Crystal record: Au2SnSb2 (R-3m)

The starting structure is a calculated one from the Alexandria database (agm005827512).

Method
The geometry is from r2SCAN (our DFT code, 500 eV cutoff) under symmetry constraints. Values from PBEsol (VASP), the machine-learned potential PET-MAD-S 1.6 and rVV10 (our DFT code) follow a separate relaxation.

Computing times, on virtual CPUs of a shared AMD EPYC server
Method | k-points | One run
r2SCAN (our DFT code) | 10×10×10 | 82 s on 1 CPU
r2SCAN (VASP) | 10×10×10 | not given
PBEsol (VASP) | 10×10×10 | not given
rVV10 (our DFT code) | 10×10×10 | 30 s on 1 CPU
TPSS (VASP) | 10×10×10 | not given
HSE06 (our DFT code) | 8×8×8 | 42 s on 8 CPUs
HISS (our DFT code) | 8×8×8 | 51 s on 8 CPUs
PET-MAD-S 1.6 | n/a | under 1 s on 1 CPU
One run is the wall time to compute the 5-atom cell from scratch, at fixed geometry with those k-points, plus any analysis of its bands, orbitals and charges, which differs between methods.

The density of states is a broadened average over interpolated bands, and can be 20% or more from the value at the Fermi level itself.

Structure
The crystal is trigonal (R-3m). Its primitive cell in extended XYZ format, in Å:
5
Lattice="-4.1456 0 0 2.0728 -3.5902 0 2.0728 1.1967 8.0962" pbc="T T T"
Sn 0 0 0
Sb 0 0 4.995
Sb 0 -2.393 3.101
Au -2.073 -1.197 1.54
Au 2.073 -1.197 6.556

Stability
At 0 K, PET-MAD-S 1.6 finds no imaginary vibration in a supercell of 20 atoms.

Properties
Property | Method and value
Formation energy (eV/atom) | r2SCAN gives −0.039, PBEsol gives −0.090, PET-MAD-S 1.6 gives −0.023, rVV10 gives −0.064
Volume per atom (Å³) | r2SCAN gives 24.10, PBEsol gives 23.48, PET-MAD-S 1.6 gives 24.10, rVV10 gives 25.73
Bulk modulus (GPa) | PET-MAD-S 1.6 gives 80
Density of states at E_F (states/eV per atom) | r2SCAN gives 0.44, PBEsol gives 0.49, rVV10 gives 0.49

It has no band gap in r2SCAN. It has none in HSE06 or HISS either.